Cubic Ba2RuTaO6 from first principles

This crystal was derived from Ba2BiTaO6 (C2/m) by replacing Bi by Ru.

How was it computed?
PBEsol: plane-wave DFT (our DFT code), gave the structure
MACE-MPA-0: machine-learned potential, relaxed for itself

Computing times, on virtual CPUs of a shared Intel Xeon (Granite Rapids) server
Method | k-points | One run
PBEsol (our DFT code) | 6×6×6 | 23 s on 1 CPU
r2SCAN (VASP) | 6×6×6 | not given
HSE06 (our DFT code) | 4×4×4 | 75 s on 4 CPUs
MACE-MPA-0 | n/a | under 1 s on 1 CPU
One run is the wall time to compute the 10-atom cell from scratch, at fixed geometry with those k-points, plus any analysis of its bands, orbitals and charges, which differs between methods.

The density of states is a broadened average over interpolated bands, and can be 20% or more from the value at the Fermi level itself. Bulk Ba2RuTaO6 was computed with parallel spins. At its relaxed geometry under PBEsol, the lower of two antiparallel starts ends within 15 meV per magnetic atom, so the true order is left open.

Where are the atoms?
The crystal is cubic (Fm-3m). Its primitive cell in POSCAR format:
Ba2RuTaO6
1.0
4.9272 -2.8447 0.0182
4.9272 2.8447 0.0182
-3.3019 0 4.6332
O Ba Ta Ru
6 2 1 1
Direct
0.7473 0.2527 0.2473
0.2527 0.7473 0.7527
0.2527 0.7473 0.2473
0.2527 0.2527 0.7527
0.7473 0.2527 0.7527
0.7473 0.7473 0.2473
0.25 0.25 0.25
0.75 0.75 0.75
0.5 0.5 0
0 0 0.5

What does the calculation predict?
Property | Method and value
Formation energy (eV/atom) | PBEsol gives −2.575, MACE-MPA-0 gives −2.601
Spin moment per atom (μB) | PBEsol gives 0.10
Volume per atom (Å³) | PBEsol gives 13.02, MACE-MPA-0 gives 13.83
Bulk modulus (GPa) | PBEsol gives 188, MACE-MPA-0 gives 162
Density of states at E_F (states/eV per atom) | PBEsol gives 0.35
Shear modulus (GPa) | PBEsol gives 97, MACE-MPA-0 gives 69
Debye temperature from elasticity (K) | PBEsol gives 480, MACE-MPA-0 gives 412

It has no band gap in PBEsol, and the states at the Fermi level are mainly Ru d and O p.

What is known of its stability?
At 0 K, PBEsol finds no imaginary vibration at the zone centre.